Relaxed structures: Zn3Se2Te

In Zn3Se2Te, one Se atom in 10 was replaced by As, Sb or I. All runs used one cell of 30 atoms, in which the atoms and the lattice relaxed.

As substituting for Se in Zn3Se2Te (Imm2), 1 in 10, relaxed in r2SCAN:
30
Lattice="6.1491 6.1671 2.9218 6.146 -6.1624 2.9182 8.1846 0.0003 -5.8143" pbc="T T T"
Te 6.154 0.005 -4.344
Te 10.228 0.014 -4.34
Zn 10.239 -2.153 -2.844
Zn 14.327 -2.151 -2.825
Zn 10.251 2.17 -2.826
Zn 14.341 2.228 -2.848
Se 8.195 2.089 -1.456
Se 8.192 -2.078 -1.449
Se 12.279 -2.074 -1.438
Se 16.374 -2.075 -1.446
Se 12.289 2.077 -1.43
Se 16.388 2.074 -1.427
Zn 4.097 -0.001 -0.15
Zn 8.18 0.011 -0.149
Zn 12.281 0.004 -0.115
Zn 16.403 -0.007 -0.129
Zn 8.181 -4.016 0.067
Zn 12.281 -4.002 0.093
Zn 8.134 3.995 0.132
Zn 12.293 4.01 0.082
Se 6.142 -4.075 1.466
Se 10.223 -4.086 1.457
Te 6.14 0.01 1.485
Te 10.22 -0.004 1.484
Te 14.344 -0.013 1.486
As 6.138 4.088 1.462
Se 10.247 4.089 1.462
Zn 10.308 -2.17 3.035
Zn 10.247 2.161 2.989
Zn 12.309 -0.046 5.634

As substituting for Se in Zn3Se2Te (Imm2), 1 in 10, relaxed in PBEsol:
30
Lattice="6.1087 6.1247 2.9046 6.1056 -6.12 2.9011 8.1301 0.0004 -5.7785" pbc="T T T"
Te 6.116 0.006 -4.317
Te 10.159 0.015 -4.314
Zn 10.171 -2.138 -2.827
Zn 14.231 -2.133 -2.807
Zn 10.185 2.154 -2.809
Zn 14.247 2.21 -2.824
Se 8.139 -2.063 -1.44
Se 12.196 -2.059 -1.429
Se 16.266 -2.06 -1.438
Se 8.141 2.076 -1.448
Se 12.209 2.06 -1.42
Se 16.279 2.058 -1.419
Zn 4.071 -0.001 -0.149
Zn 8.126 0.013 -0.148
Zn 12.198 0.001 -0.111
Zn 16.296 -0.007 -0.124
Zn 8.127 -3.99 0.065
Zn 12.2 -3.975 0.094
Zn 8.085 3.967 0.131
Zn 12.214 3.983 0.082
Se 10.154 -4.057 1.449
Se 6.101 -4.046 1.456
Te 6.099 0.014 1.478
Te 10.15 -0.007 1.479
Te 14.25 -0.016 1.479
As 6.097 4.059 1.453
Se 10.18 4.062 1.451
Zn 10.234 -2.157 3.016
Zn 10.18 2.146 2.971
Zn 12.228 -0.04 5.603

Sb substituting for Se in Zn3Se2Te (Imm2), 1 in 10, relaxed in r2SCAN:
30
Lattice="6.205 6.1772 2.9417 6.2039 -6.1755 2.9404 8.2541 0 -5.8425" pbc="T T T"
Te 6.193 0.005 -4.342
Te 10.346 0.015 -4.349
Zn 10.327 -2.159 -2.845
Zn 14.427 -2.142 -2.828
Zn 10.362 2.168 -2.842
Zn 14.479 2.12 -2.736
Se 8.277 -2.08 -1.451
Se 8.276 2.082 -1.503
Se 12.374 -2.08 -1.441
Se 16.473 -2.083 -1.442
Se 12.384 2.065 -1.4
Se 16.565 2.062 -1.399
Zn 8.251 0.025 -0.154
Zn 4.133 0.003 -0.148
Zn 12.374 -0.021 -0.086
Zn 16.567 -0.021 -0.101
Zn 8.247 -4.035 0.054
Zn 12.378 -4 0.105
Zn 8.346 3.995 0.06
Zn 12.44 4.013 0.101
Se 10.288 -4.113 1.44
Se 6.195 -4.049 1.461
Te 6.195 0.007 1.479
Te 10.286 0.008 1.477
Te 14.474 -0.01 1.472
Sb 6.189 4.092 1.461
Se 10.385 4.096 1.475
Zn 6.223 -6.09 2.838
Zn 10.267 -2.182 2.986
Zn 10.338 2.16 3.005

Sb substituting for Se in Zn3Se2Te (Imm2), 1 in 10, relaxed in PBEsol:
30
Lattice="6.1625 6.1339 2.924 6.161 -6.1318 2.9226 8.1967 0.0003 -5.8061" pbc="T T T"
Te 6.152 0.005 -4.313
Te 10.274 0.014 -4.323
Zn 10.254 -2.143 -2.828
Zn 14.326 -2.123 -2.811
Zn 10.292 2.152 -2.824
Zn 14.378 2.105 -2.714
Se 8.219 2.069 -1.495
Se 8.222 -2.065 -1.439
Se 12.287 -2.065 -1.433
Se 16.358 -2.067 -1.433
Se 12.299 2.049 -1.39
Se 16.45 2.047 -1.391
Zn 8.194 0.027 -0.153
Zn 4.106 0.003 -0.148
Zn 12.287 -0.022 -0.083
Zn 16.454 -0.02 -0.098
Zn 8.189 -4.009 0.053
Zn 12.292 -3.971 0.105
Zn 8.292 3.966 0.061
Zn 12.358 3.985 0.102
Se 10.217 -4.083 1.432
Se 6.151 -4.019 1.451
Te 6.152 0.012 1.471
Te 10.213 0.006 1.472
Te 14.374 -0.013 1.465
Sb 6.146 4.063 1.451
Se 10.314 4.067 1.465
Zn 6.179 -6.043 2.821
Zn 10.19 -2.168 2.967
Zn 10.267 2.145 2.987

I substituting for Se in Zn3Se2Te (Imm2), 1 in 10, relaxed in r2SCAN:
30
Lattice="6.2883 6.2147 2.9277 6.2878 -6.2144 2.928 8.3943 0.0006 -5.8776" pbc="T T T"
Te 6.27 -0.003 -4.373
Te 10.532 -0.008 -4.396
Zn 14.682 -5.939 -2.893
Zn 14.641 -2.157 -2.879
Zn 10.504 2.155 -2.872
Zn 10.48 -2.181 -2.845
Zn 14.679 1.911 -2.673
Se 8.41 -2.093 -1.472
Se 12.573 -2.098 -1.493
Se 16.708 -2.093 -1.471
Se 8.393 2.07 -1.527
Se 16.814 2.096 -1.47
Se 12.558 2.081 -1.447
Zn 4.19 0.009 -0.153
Zn 8.391 0.008 -0.159
Zn 16.792 0.012 -0.156
Zn 12.566 -0.035 -0.148
Zn 8.689 4.038 -0.124
Zn 8.388 -4.045 0.055
Zn 12.568 -4.018 0.06
Zn 12.637 4.03 0.087
Se 6.295 -4.079 1.435
Se 10.469 -4.137 1.421
Te 6.291 -0.02 1.432
Te 10.471 0.025 1.436
Te 14.682 0.023 1.415
I 6.287 4.127 1.442
Se 10.548 4.121 1.459
Zn 10.167 -2.171 2.823
Zn 10.481 2.173 3.005

I substituting for Se in Zn3Se2Te (Imm2), 1 in 10, relaxed in PBEsol:
30
Lattice="6.2228 6.1913 2.9154 6.2222 -6.1804 2.8934 8.3137 -0.0099 -5.8452" pbc="T T T"
Te 10.432 -0.014 -4.368
Te 6.207 -0.009 -4.343
Zn 14.534 -5.932 -2.906
Zn 14.496 -2.156 -2.876
Zn 10.396 2.137 -2.862
Zn 10.371 -2.178 -2.842
Zn 14.53 1.911 -2.682
Se 8.325 -2.084 -1.467
Se 12.447 -2.088 -1.495
Se 16.542 -2.084 -1.47
Se 8.309 2.056 -1.516
Se 16.643 2.089 -1.467
Se 12.433 2.075 -1.442
Zn 4.148 0.005 -0.158
Zn 8.309 0.004 -0.163
Zn 12.441 -0.035 -0.162
Zn 16.618 0.01 -0.17
Zn 8.588 4.017 -0.119
Zn 8.304 -4.029 0.041
Zn 12.443 -4.003 0.035
Zn 12.506 4.01 0.081
Se 6.229 -4.053 1.415
Se 10.368 -4.116 1.399
Te 6.229 -0.016 1.424
Te 10.371 0.029 1.427
Te 14.532 0.03 1.403
I 6.227 4.117 1.44
Se 10.44 4.105 1.455
Zn 10.074 -2.16 2.799
Zn 10.37 2.163 2.976
